Relaxed structures: Fe3Sn

Films of Fe3Sn with (110) faces were cut to different thicknesses. Each has the bulk's composition, and bare surfaces. The in-plane lattice was held at the bulk's, and all atoms relaxed.

The (110) surface of Fe3Sn (Fm-3m), 4.2 Å film, spin-polarized, relaxed in PBEsol (GPAW):
8
Lattice="4.1919 0 0 0 5.9283 0 0 0 15.096" pbc="T T F"
Sn 2.096 2.964 6.108
Fe 0 1.266 6.581
Fe 0 4.662 6.581
Fe 2.096 0 6.843
Fe 0 2.964 8.253
Fe 2.096 1.698 8.515
Fe 2.096 4.231 8.515
Sn 0 0 8.988
